Relaxed structures: Pt5PdCu6

In Pt5PdCu6, one Pt atom in 10 (next to 8 Cu and 4 Pt) was replaced by Al, Co or Ag. All runs used one cell of 24 atoms, in which the atoms and the lattice relaxed.

Pt5PdCu6 (P2/m), relaxed in PBEsol:
{"group": "P2/m", "cell": {"a": 4.461, "b": 5.477, "c": 6.518, "beta": 95.13}, "sites": [["Cu", "2j", 0.5, 0.2499, 0], ["Cu", "4o", 0.163, 0.2503, 0.3346], ["Pd", "1a", 0, 0, 0], ["Pt", "1b", 0, 0.5, 0], ["Pt", "2m", 0.338, 0, 0.6683], ["Pt", "2n", 0.3365, 0.5, 0.6689]]}

Al substituting for Pt (next to 8 Cu and 4 Pt) in Pt5PdCu6 (P2/m), 1 in 10, relaxed in PBEsol:
24
Lattice="4.4815 5.4366 -0.0005 4.4815 -5.4366 -0.0005 -4.0035 0 -6.4817" pbc="T T T"
Cu -1.729 -1.366 -6.474
Pd -3.986 -0.011 -6.48
Pd 0.496 0.011 -6.48
Cu 2.753 1.366 -6.474
Cu 1.02 -4.073 -4.324
Pt 3.236 -2.718 -4.265
Cu 1.02 -1.363 -4.324
Pt -1.206 0.013 -4.331
Pt 3.275 -0.013 -4.331
Cu 1.036 1.368 -4.309
Pt 3.287 2.718 -4.328
Cu 1.036 4.069 -4.309
Cu 3.934 -4.081 -2.156
Al 1.659 -2.718 -2.15
Cu 3.934 -1.355 -2.156
Cu 3.875 1.354 -2.178
Pt 1.661 2.718 -2.15
Cu 3.875 4.083 -2.178
Pt 1.665 -0.107 -2.149
Pt 6.147 0.107 -2.149
Pt 4.543 2.718 -0.072
Pt 4.496 -2.718 -0.004
Cu 6.743 -1.366 -0.009
Cu 2.262 1.366 -0.009

Co substituting for Pt (next to 8 Cu and 4 Pt) in Pt5PdCu6 (P2/m), 1 in 10, spin-polarized, relaxed in PBEsol:
24
Lattice="4.4632 5.4318 -0.0117 4.4632 -5.4318 -0.0117 -3.9709 0 -6.4569" pbc="T T T"
Pt 0.52 -2.716 -6.457
Pd 0.52 0 -6.459
Pd -3.944 0 -6.447
Cu 1.028 -4.054 -4.276
Pt 3.235 -2.716 -4.289
Cu 1.028 -1.378 -4.276
Pt -1.202 0.002 -4.327
Pt 3.262 -0.002 -4.339
Cu 1.027 1.364 -4.298
Pt 3.269 2.716 -4.341
Cu 1.027 4.067 -4.298
Cu 3.886 -4.057 -2.16
Cu 3.886 -1.374 -2.16
Pt 1.667 -0.061 -2.15
Pt 6.13 0.061 -2.162
Cu 3.905 1.372 -2.183
Cu 3.905 4.059 -2.183
Co 1.659 -2.716 -2.145
Pt 1.661 2.716 -2.148
Cu 6.727 1.38 -0.051
Pt 4.522 2.716 -0.056
Cu 2.264 -1.38 -0.04
Cu 6.729 -1.362 -0.03
Cu 2.266 1.362 -0.018

Ag substituting for Pt (next to 8 Cu and 4 Pt) in Pt5PdCu6 (P2/m), 1 in 10, relaxed in PBEsol:
24
Lattice="4.4511 5.5019 -0.0632 4.4511 -5.5019 -0.0632 -3.8855 0 -6.4418" pbc="T T T"
Cu 2.763 -1.374 -6.524
Cu -1.688 1.374 -6.461
Cu 2.765 1.363 -6.508
Cu -1.686 -1.363 -6.445
Cu 1.119 -4.14 -4.365
Pt 3.351 -2.751 -4.393
Cu 1.119 -1.362 -4.365
Pt 3.341 -0.007 -4.373
Pt 3.366 2.751 -4.378
Pt -1.11 0.007 -4.31
Cu 1.125 1.377 -4.347
Cu 1.125 4.125 -4.347
Cu 3.93 -4.134 -2.238
Ag 1.693 -2.751 -2.18
Cu 3.93 -1.368 -2.238
Pt 1.698 0.007 -2.174
Pt 6.149 -0.007 -2.238
Cu 3.914 1.367 -2.226
Pt 1.692 2.751 -2.173
Cu 3.914 4.135 -2.226
Pt 4.413 -2.751 -0.081
Pd 4.426 0.005 -0.077
Pd 8.877 -0.005 -0.141
Pt 4.429 2.751 -0.069
